Relaxed structures: ZrTiGe2

Films of ZrTiGe2 with (11-20) faces were cut to different thicknesses. Each has the bulk's composition, and bare surfaces. The in-plane lattice was held at the bulk's, and all atoms relaxed.

The (11-20) surface of ZrTiGe2 (P-6m2), 4.0 Å film, relaxed in PBE (GPAW):
8
Lattice="5.6096 0 0 0 6.8618 0 0 0 14.9823" pbc="T T F"
Ge 2.867 1.105 6.143
Ge 5.547 1.105 6.143
Zr 1.402 3.299 6.91
Ti 4.207 5.928 7.067
Ti 4.207 2.498 7.915
Zr 1.402 6.73 8.073
Ge 2.867 4.536 8.84
Ge 5.547 4.536 8.84

The (11-20) surface of ZrTiGe2 (P-6m2), 5.9 Å film, relaxed in PBE (GPAW):
12
Lattice="5.6096 0 0 0 6.8618 0 0 0 16.9645" pbc="T T F"
Ge 2.841 1.143 6.218
Ge 5.573 1.143 6.218
Zr 1.402 3.278 6.643
Ti 4.207 6.084 7.025
Zr 1.402 0.028 8.482
Ti 4.207 2.043 8.482
Ge 2.87 4.47 8.482
Ge 5.545 4.47 8.482
Ti 4.207 6.084 9.94
Zr 1.402 3.278 10.322
Ge 2.841 1.143 10.747
Ge 5.573 1.143 10.747

The (11-20) surface of ZrTiGe2 (P-6m2), 7.9 Å film, relaxed in PBE (GPAW):
16
Lattice="5.6096 0 0 0 6.8618 0 0 0 18.9468" pbc="T T F"
Ge 2.825 1.148 6.186
Ge 5.589 1.148 6.186
Zr 1.402 3.305 6.757
Ti 4.207 6.088 7.03
Ti 4.207 2.177 8.341
Zr 1.402 6.836 8.399
Ge 2.901 4.516 8.592
Ge 5.513 4.516 8.592
Ge 2.901 1.085 10.354
Ge 5.513 1.085 10.354
Zr 1.402 3.405 10.548
Ti 4.207 5.608 10.605
Ti 4.207 2.657 11.916
Zr 1.402 6.735 12.189
Ge 2.825 4.579 12.761
Ge 5.589 4.579 12.761
